Relaxed structures: Ru2Ni3Cu2

The amount of Au in Ru2Ni3Cu2 was varied, by putting it in place of one Ni atom (next to 12 Ni) in cells of 28 and 14 atoms. In each cell the atoms and the lattice relaxed.

Ru2Ni3Cu2 (R-3m), spin-polarized, relaxed in PBEsol:
{"group": "R-3m", "cell": {"a": 2.58, "c": 42.924}, "sites": [["Cu", "6c", 0, 0, 0.0756], ["Ni", "3b", 0, 0, 0.5], ["Ni", "6c", 0, 0, 0.2114], ["Ru", "6c", 0, 0, 0.3577]]}

Au substituting for Ni (next to 12 Ni) in Ru2Ni3Cu2 (R-3m), 8.33% Au, spin-polarized, relaxed in PBEsol:
{"group": "R-3m", "cell": {"a": 5.187, "c": 43.253}, "sites": [["Au", "3b", 0, 0, 0.5], ["Cu", "6c", 0, 0, 0.0741], ["Cu", "18h", 0.0011, 0.5005, 0.925], ["Ni", "6c", 0, 0, 0.2119], ["Ni", "9d", 0, 0.5, 0.5], ["Ni", "18h", 0.0119, 0.5059, 0.7867], ["Ru", "6c", 0, 0, 0.3576], ["Ru", "18h", 0.0006, 0.5003, 0.3573]]}

Au substituting for Ni (next to 12 Ni) in Ru2Ni3Cu2 (R-3m), 8.33% Au, spin-polarized, relaxed in r2SCAN (doubtful):
{"group": "R-3m", "cell": {"a": 5.216, "c": 43.466}, "sites": [["Au", "3b", 0, 0, 0.5], ["Cu", "6c", 0, 0, 0.0741], ["Cu", "18h", 0.0011, 0.5005, 0.925], ["Ni", "6c", 0, 0, 0.2118], ["Ni", "9d", 0, 0.5, 0.5], ["Ni", "18h", 0.0128, 0.5064, 0.7869], ["Ru", "6c", 0, 0, 0.3576], ["Ru", "18h", 0.0006, 0.5003, 0.3572]]}

Au substituting for Ni (next to 12 Ni) in Ru2Ni3Cu2 (R-3m), 16.7% Au, spin-polarized, relaxed in PBEsol:
14
Lattice="-2.6191 0 0 1.3095 -2.2682 0 0 1.5121 28.9271" pbc="T T T"
Ru -1.31 -0.756 0.886
Cu 0 0 3.066
Ni 0 -1.512 5.004
Au -1.31 -0.756 7.232
Ni 0 0 9.459
Cu 0 -1.512 11.398
Ru -1.31 -0.756 13.577
Ru 0 0 15.648
Cu -1.31 0.756 17.827
Ni -1.31 -0.756 19.795
Ni 0 0 21.695
Ni -1.31 0.756 23.595
Cu -1.31 -0.756 25.563
Ru 0 0 27.742

Au substituting for Ni (next to 12 Ni) in Ru2Ni3Cu2 (R-3m), 16.7% Au, spin-polarized, relaxed in r2SCAN:
14
Lattice="-2.6319 0 0 1.3159 -2.2793 0 0 1.5195 29.1003" pbc="T T T"
Ru -1.316 -0.76 0.879
Cu 0 0 3.073
Ni 0 -1.52 5.02
Au -1.316 -0.76 7.275
Ni 0 0 9.53
Cu 0 -1.52 11.477
Ru -1.316 -0.76 13.671
Ru 0 0 15.744
Cu -1.316 0.76 17.94
Ni -1.316 -0.76 19.92
Ni 0 0 21.825
Ni -1.316 0.76 23.731
Cu -1.316 -0.76 25.71
Ru 0 0 27.906
